Relaxed structures: Sr2VO4

In Sr2VO4, every V atom was replaced by Ti, Cr or Mo. Each began in the structure of Sr2VO4, and the atoms and the lattice relaxed within its symmetry.

Sr2CrO4 (I4/mmm), spin-polarized, relaxed in r2SCAN (VASP):
{"group": "I4/mmm", "cell": {"a": 3.785, "c": 12.65}, "sites": [["Cr", "2a", 0, 0, 0], ["O", "4c", 0, 0.5, 0], ["O", "4e", 0, 0, 0.1567], ["Sr", "4e", 0, 0, 0.3542]]}

Sr2MoO4 (I4/mmm), held on the lattice of Sr2VO4, relaxed in r2SCAN (VASP):
{"group": "I4/mmm", "cell": {"a": 3.801, "c": 12.72}, "sites": [["Mo", "2a", 0, 0, 0], ["O", "4c", 0, 0.5, 0], ["O", "4e", 0, 0, 0.1646], ["Sr", "4e", 0, 0, 0.3506]]}

Sr2MoO4 (I4/mmm), held on the lattice of Sr2VO4, relaxed in PBEsol (VASP):
{"group": "I4/mmm", "cell": {"a": 3.787, "c": 12.573}, "sites": [["Mo", "2a", 0, 0, 0], ["O", "4c", 0, 0.5, 0], ["O", "4e", 0, 0, 0.1651], ["Sr", "4e", 0, 0, 0.3509]]}
